Relaxed structures: ZnGePAs

In ZnGePAs, every Zn atom was replaced by Mg, Cu or Sn. Each began in the structure of ZnGePAs, and the atoms and the lattice relaxed within its symmetry.

ZnGePAs (R3m), relaxed in N12 (VASP):
{"group": "R3m", "cell": {"a": 3.91, "c": 19.136}, "sites": [["As", "3a", 0, 0, 0.8655], ["Ge", "3a", 0, 0, 0.4768], ["P", "3a", 0, 0, 0.3589], ["Zn", "3a", 0, 0, 0.9999]]}

ZnGePAs (R3m), relaxed in r2SCAN+SOC (our DFT code):
{"group": "R3m", "cell": {"a": 3.927, "c": 19.221}, "sites": [["As", "3a", 0, 0, 0.1343], ["Ge", "3a", 0, 0, 0.523], ["P", "3a", 0, 0, 0.6411], ["Zn", "3a", 0, 0, 0.0004]]}

MgGePAs (R3m), relaxed in r2SCAN (our DFT code):
{"group": "R3m", "cell": {"a": 4.058, "c": 20.122}, "sites": [["As", "3a", 0, 0, 0.1383], ["Ge", "3a", 0, 0, 0.5235], ["Mg", "3a", 0, 0, 0.0026], ["P", "3a", 0, 0, 0.6345]]}

MgGePAs (R3m), relaxed in PBEsol (our DFT code):
{"group": "R3m", "cell": {"a": 4.055, "c": 20.051}, "sites": [["As", "3a", 0, 0, 0.8619], ["Ge", "3a", 0, 0, 0.4768], ["Mg", "3a", 0, 0, 0.9975], ["P", "3a", 0, 0, 0.3649]]}

MgGePAs (R3m), relaxed in N12 (VASP):
{"group": "R3m", "cell": {"a": 4.022, "c": 19.932}, "sites": [["As", "3a", 0, 0, 0.8618], ["Ge", "3a", 0, 0, 0.4762], ["Mg", "3a", 0, 0, 0.9986], ["P", "3a", 0, 0, 0.3645]]}

MgGePAs (R3m), relaxed in r2SCAN+SOC (our DFT code):
{"group": "R3m", "cell": {"a": 4.058, "c": 20.119}, "sites": [["As", "3a", 0, 0, 0.1383], ["Ge", "3a", 0, 0, 0.5235], ["Mg", "3a", 0, 0, 0.0026], ["P", "3a", 0, 0, 0.6346]]}

MgGePAs (R3m), relaxed in LDA (CP2K):
{"group": "R3m", "cell": {"a": 4.027, "c": 19.879}, "sites": [["As", "3a", 0, 0, 0.1381], ["Ge", "3a", 0, 0, 0.5231], ["Mg", "3a", 0, 0, 0.0033], ["P", "3a", 0, 0, 0.6345]]}

CuGePAs (R3m), relaxed in PBEsol (our DFT code):
{"group": "R3m", "cell": {"a": 3.763, "c": 19.19}, "sites": [["As", "3a", 0, 0, 0.8702], ["Cu", "3a", 0, 0, 0.996], ["Ge", "3a", 0, 0, 0.4773], ["P", "3a", 0, 0, 0.3576]]}

CuGePAs (R3m), relaxed in N12 (VASP):
{"group": "R3m", "cell": {"a": 3.759, "c": 19.273}, "sites": [["As", "3a", 0, 0, 0.1312], ["Cu", "3a", 0, 0, 0.0038], ["Ge", "3a", 0, 0, 0.523], ["P", "3a", 0, 0, 0.6409]]}

CuGePAs (R3m), relaxed in r2SCAN+SOC (our DFT code):
{"group": "R3m", "cell": {"a": 3.774, "c": 19.35}, "sites": [["As", "3a", 0, 0, 0.869], ["Cu", "3a", 0, 0, 0.9958], ["Ge", "3a", 0, 0, 0.4774], ["P", "3a", 0, 0, 0.3589]]}

CuGePAs (R3m), relaxed in LDA (CP2K):
{"group": "R3m", "cell": {"a": 3.731, "c": 19.096}, "sites": [["As", "3a", 0, 0, 0.1303], ["Cu", "3a", 0, 0, 0.0044], ["Ge", "3a", 0, 0, 0.5227], ["P", "3a", 0, 0, 0.6416]]}

SnGePAs (R3m), unstable to distortion according to a learned potential, relaxed in PBEsol (our DFT code):
{"group": "R3m", "cell": {"a": 4.47, "c": 16.779}, "sites": [["As", "3a", 0, 0, 0.16], ["Ge", "3a", 0, 0, 0.4972], ["P", "3a", 0, 0, 0.6394], ["Sn", "3a", 0, 0, 0.0024]]}

SnGePAs (R3m), unstable to distortion according to a learned potential, relaxed in N12 (VASP):
{"group": "R3m", "cell": {"a": 4.447, "c": 16.854}, "sites": [["As", "3a", 0, 0, 0.1579], ["Ge", "3a", 0, 0, 0.4998], ["P", "3a", 0, 0, 0.6402], ["Sn", "3a", 0, 0, 0.001]]}

SnGePAs (R3m), unstable to distortion according to a learned potential, relaxed in r2SCAN+SOC (our DFT code):
{"group": "R3m", "cell": {"a": 4.492, "c": 17.146}, "sites": [["As", "3a", 0, 0, 0.1569], ["Ge", "3a", 0, 0, 0.5001], ["P", "3a", 0, 0, 0.6393], ["Sn", "3a", 0, 0, 0.0026]]}

SnGePAs (R3m), unstable to distortion according to a learned potential, relaxed in LDA (CP2K):
{"group": "R3m", "cell": {"a": 4.426, "c": 16.7}, "sites": [["As", "3a", 0, 0, 0.1587], ["Ge", "3a", 0, 0, 0.4979], ["P", "3a", 0, 0, 0.6394], ["Sn", "3a", 0, 0, 0.0028]]}

SnGePAs (R3m), held on the lattice of ZnGePAs, relaxed in r2SCAN (our DFT code):
{"group": "R3m", "cell": {"a": 3.927, "c": 19.223}, "sites": [["As", "3a", 0, 0, 0.8501], ["Ge", "3a", 0, 0, 0.4916], ["P", "3a", 0, 0, 0.3737], ["Sn", "3a", 0, 0, 0.9858]]}

SnGePAs (R3m), held on the lattice of ZnGePAs, relaxed in PBEsol (our DFT code):
{"group": "R3m", "cell": {"a": 3.916, "c": 19.093}, "sites": [["As", "3a", 0, 0, 0.1503], ["Ge", "3a", 0, 0, 0.5075], ["P", "3a", 0, 0, 0.6266], ["Sn", "3a", 0, 0, 0.0146]]}

SnGePAs (R3m), held on the lattice of ZnGePAs, relaxed in N12 (VASP):
{"group": "R3m", "cell": {"a": 3.911, "c": 19.141}, "sites": [["As", "3a", 0, 0, 0.1491], ["Ge", "3a", 0, 0, 0.5093], ["P", "3a", 0, 0, 0.6268], ["Sn", "3a", 0, 0, 0.0137]]}

SnGePAs (R3m), held on the lattice of ZnGePAs, relaxed in r2SCAN+SOC (our DFT code):
{"group": "R3m", "cell": {"a": 3.927, "c": 19.222}, "sites": [["As", "3a", 0, 0, 0.1499], ["Ge", "3a", 0, 0, 0.5084], ["P", "3a", 0, 0, 0.6264], ["Sn", "3a", 0, 0, 0.0142]]}

SnGePAs (R3m), held on the lattice of ZnGePAs, relaxed in LDA (CP2K):
{"group": "R3m", "cell": {"a": 3.883, "c": 18.915}, "sites": [["As", "3a", 0, 0, 0.8505], ["Ge", "3a", 0, 0, 0.492], ["P", "3a", 0, 0, 0.3728], ["Sn", "3a", 0, 0, 0.9857]]}
